Relaxed structures: Nb3V2N5

Films of Nb3V2N5 with (010) faces were cut to different thicknesses. Each has the bulk's composition, and bare surfaces. Indices refer to the conventional cell of the ordered crystal (Amm2). On the hexagonal axes of the simpler crystal in which V and Nb aren't told apart, (010) is of the type {11-20}. The in-plane lattice was held at the bulk's, and all atoms relaxed.

The (010) surface of Nb3V2N5 (Amm2), 7.1 Å film, relaxed in PBEsol (Quantum ESPRESSO):
10
Lattice="4.9386 0 0 0 2.7709 0 0 0 18.7057" pbc="T T F"
Nb 3.246 1.385 6.562
N 4.724 0 6.713
N 2.233 0 7.896
V 0.641 1.385 7.955
N 4.826 0 9.353
Nb 3.119 1.385 9.353
N 2.233 0 10.81
V 0.641 1.385 10.751
N 4.724 0 11.993
Nb 3.246 1.385 12.143

The (010) surface of Nb3V2N5 (Amm2), 14.3 Å film, relaxed in PBEsol (Quantum ESPRESSO):
20
Lattice="4.9386 0 0 0 2.7709 0 0 0 25.8416" pbc="T T F"
Nb 3.247 1.385 6.557
N 4.728 0 6.71
N 2.234 0 7.897
V 0.64 1.385 7.955
Nb 3.126 1.385 9.346
N 4.822 0 9.379
N 2.245 0 10.773
V 0.658 1.385 10.755
N 4.804 0 12.146
Nb 3.128 1.385 12.205
Nb 0.658 1.385 13.636
N 2.335 0 13.696
N 4.714 0 15.069
V 3.127 1.385 15.086
N 2.353 0 16.463
Nb 0.656 1.385 16.496
N 4.703 0 17.945
V 3.11 1.385 17.886
N 2.259 0 19.132
Nb 0.777 1.385 19.285

The (010) surface of Nb3V2N5 (Amm2), 21.4 Å film, relaxed in PBEsol (Quantum ESPRESSO):
30
Lattice="4.9386 0 0 0 2.7709 0 0 0 32.9776" pbc="T T F"
Nb 3.246 1.385 6.557
N 4.728 0 6.71
N 2.233 0 7.896
V 0.639 1.385 7.956
Nb 3.125 1.385 9.345
N 4.822 0 9.379
N 2.245 0 10.773
V 0.657 1.385 10.754
N 4.804 0 12.146
Nb 3.127 1.385 12.205
Nb 0.66 1.385 13.636
N 2.339 0 13.697
N 4.715 0 15.067
V 3.127 1.385 15.089
N 2.357 0 16.489
Nb 0.664 1.385 16.489
N 4.715 0 17.91
V 3.127 1.385 17.889
N 2.339 0 19.28
Nb 0.66 1.385 19.342
N 4.804 0 20.832
Nb 3.127 1.385 20.772
N 2.245 0 22.205
V 0.657 1.385 22.224
N 4.822 0 23.599
Nb 3.125 1.385 23.633
V 0.639 1.385 25.022
N 2.233 0 25.081
N 4.728 0 26.267
Nb 3.246 1.385 26.421
